Relaxed structures: Ti2Ir9Ni

One point defect at a time was put into Ti2Ir9Ni: Ir-on-Ti antisite; Ni vacancy. The perfect cell has 48 atoms. Its lattice was held, and the atoms relaxed.

A neutral Ir-on-Ti antisite in Ti2Ir9Ni (P4/mmm), 48-atom cell, relaxed in r2SCAN:
{"group": "I4mm", "cell": {"a": 7.646, "c": 23.005}, "sites": [["Ir", "2a", 0, 0, 0.1636], ["Ir", "8c", 0.248, 0.248, 0.1661], ["Ir", "8c", 0.2499, 0.2499, 0.9998], ["Ir", "8c", 0.25, 0.25, 0.8335], ["Ir", "8d", 0, 0.2486, 0.2495], ["Ir", "8d", 0, 0.2489, 0.5828], ["Ir", "8d", 0, 0.2498, 0.4183], ["Ir", "8d", 0, 0.2501, 0.0821], ["Ir", "8d", 0, 0.2502, 0.7497], ["Ir", "8d", 0, 0.2509, 0.9175], ["Ni", "2a", 0, 0, 0.4997], ["Ni", "2a", 0, 0, 0.9993], ["Ni", "4b", 0, 0.5, 0.0013], ["Ti", "2a", 0, 0, 0.3362], ["Ti", "2a", 0, 0, 0.6658], ["Ti", "2a", 0, 0, 0.8351], ["Ti", "4b", 0, 0.5, 0.1651], ["Ti", "4b", 0, 0.5, 0.3351]]}

A neutral Ir-on-Ti antisite in Ti2Ir9Ni (P4/mmm), 48-atom cell, relaxed in PBEsol:
{"group": "I4mm", "cell": {"a": 7.612, "c": 22.913}, "sites": [["Ir", "2a", 0, 0, 0.1638], ["Ir", "8c", 0.2484, 0.2484, 0.166], ["Ir", "8c", 0.2498, 0.2498, 0.9999], ["Ir", "8c", 0.2499, 0.2499, 0.3336], ["Ir", "8d", 0, 0.2488, 0.2495], ["Ir", "8d", 0, 0.249, 0.5827], ["Ir", "8d", 0, 0.2498, 0.4183], ["Ir", "8d", 0, 0.2502, 0.7498], ["Ir", "8d", 0, 0.2503, 0.0821], ["Ir", "8d", 0, 0.2507, 0.9175], ["Ni", "2a", 0, 0, 0.4998], ["Ni", "2a", 0, 0, 0.9994], ["Ni", "4b", 0, 0.5, 0.0012], ["Ti", "2a", 0, 0, 0.3358], ["Ti", "2a", 0, 0, 0.666], ["Ti", "2a", 0, 0, 0.8348], ["Ti", "4b", 0, 0.5, 0.1653], ["Ti", "4b", 0, 0.5, 0.335]]}

A neutral Ni vacancy in Ti2Ir9Ni (P4/mmm), 48-atom cell, relaxed in r2SCAN:
{"group": "I4/mmm", "cell": {"a": 7.646, "c": 23.005}, "sites": [["Ir", "8h", 0.2492, 0.2492, 0.5], ["Ir", "16m", 0.2498, 0.2498, 0.1661], ["Ir", "16n", 0, 0.2486, 0.4179], ["Ir", "16n", 0, 0.2492, 0.0806], ["Ir", "16n", 0, 0.2501, 0.25], ["Ni", "2b", 0, 0, 0.5], ["Ni", "4c", 0, 0.5, 0], ["Ti", "4e", 0, 0, 0.1643], ["Ti", "4e", 0, 0, 0.3339], ["Ti", "8g", 0, 0.5, 0.1639]]}

A neutral Ni vacancy in Ti2Ir9Ni (P4/mmm), 48-atom cell, relaxed in PBEsol:
{"group": "I4/mmm", "cell": {"a": 7.612, "c": 22.913}, "sites": [["Ir", "8h", 0.2497, 0.2497, 0.5], ["Ir", "16m", 0.2499, 0.2499, 0.1661], ["Ir", "16n", 0, 0.2486, 0.4179], ["Ir", "16n", 0, 0.2491, 0.0808], ["Ir", "16n", 0, 0.2501, 0.25], ["Ni", "2b", 0, 0, 0.5], ["Ni", "4c", 0, 0.5, 0], ["Ti", "4e", 0, 0, 0.1645], ["Ti", "4e", 0, 0, 0.3337], ["Ti", "8g", 0, 0.5, 0.1641]]}
